La3Al2Ga2 (Immm)

This crystal was derived from La3Ga4 (Immm) by replacing 50% of the Ga by Al in an ordered pattern.

How was it computed?
r2SCAN: meta-GGA DFT, gave the structure
HSE06: hybrid DFT, relaxed for itself
PBEsol: plane-wave DFT, relaxed for itself
PET-MAD-S 1.6: machine-learned potential, relaxed for itself

Computing times, on virtual CPUs of a shared AMD EPYC server
Method | k-points | One run
r2SCAN | 9×9×9 | 2.3 min on 1 CPU
PBEsol | 9×9×9 | 94 s on 1 CPU
r2SCAN+SOC | 9×9×9 | 2.2 min on 4 CPUs
HSE06 | 7×7×7 | 57 s on 8 CPUs
PET-MAD-S 1.6 | n/a | under 1 s on 1 CPU
One run is the wall time to compute the 7-atom cell from scratch, at fixed geometry with those k-points, plus any analysis of its bands, orbitals and charges, which differs between methods.

HSE06 tends to make a metal's bands too wide and its moments too large, so a GGA is often nearer to measurement. The density of states is a broadened average over interpolated bands, and can be 20% or more from the value at the Fermi level itself.

Where are the atoms?
The crystal is orthorhombic (Immm). Its primitive cell in POSCAR format:
La3Al2Ga2
1.0
-4.3248 0 0
0 4.5599 0
2.1624 -2.28 -9.679
Ga Al La
2 2 3
Direct
0.5641 0.5641 0.1281
0.4359 0.4359 0.8719
0.1356 0.6356 0.2711
0.8644 0.3644 0.7289
0 0 0
0.317 0.817 0.6339
0.683 0.183 0.3661

What is known of its stability?
At 0 K, PBEsol finds no imaginary vibration at the zone centre.

What does the calculation predict?
Property | r2SCAN | HSE06 | PBEsol | PET-MAD-S 1.6
Formation energy (eV/atom) | −0.601 | −0.624 | −0.501 | −0.604
Volume per atom (Å³) | 27.27 | 27.36 | 26.01 | 26.59
Bulk modulus (GPa) | 53 | 54 | 53 | 49
Density of states within 0.4 eV of E_F (states/eV per atom) | 0.79 | 0.64 | 0.97 | n/a
Shear modulus (GPa) | 31 | 36 | 23 | 23
Debye temperature from elasticity (K) | 267 | 284 | 228 | 229

It has no band gap in r2SCAN, and the states at the Fermi level are mainly La d. It has none in HSE06 either.